Relaxed structures: GeSi3C3Sn

In GeSi3C3Sn, every Ge atom was replaced by Zr, Ta or Pb. Each began in the structure of GeSi3C3Sn, and the atoms and the lattice relaxed within its symmetry.

GeSi3C3Sn (P3m1), relaxed in PBEsol (VASP):
{"group": "P3m1", "cell": {"a": 3.345, "c": 11.479}, "sites": [["C", "1a", 0, 0, 0.5045], ["C", "1a", 0, 0, 0.9837], ["C", "1c", "2/3", "1/3", 0.7715], ["Ge", "1b", "1/3", "2/3", 0.2528], ["Si", "1a", 0, 0, 0.1483], ["Si", "1b", "1/3", "2/3", 0.4594], ["Si", "1c", "2/3", "1/3", 0.9336], ["Sn", "1a", 0, 0, 0.6983]]}

PbSi3C3Sn (P3m1), held on the lattice of GeSi3C3Sn, relaxed in PBEsol (VASP):
{"group": "P3m1", "cell": {"a": 3.345, "c": 11.479}, "sites": [["C", "1a", 0, 0, 0.5147], ["C", "1a", 0, 0, 0.9632], ["C", "1c", "2/3", "1/3", 0.7667], ["Pb", "1b", "1/3", "2/3", 0.2689], ["Si", "1a", 0, 0, 0.1217], ["Si", "1b", "1/3", "2/3", 0.4878], ["Si", "1c", "2/3", "1/3", 0.9254], ["Sn", "1a", 0, 0, 0.7035]]}
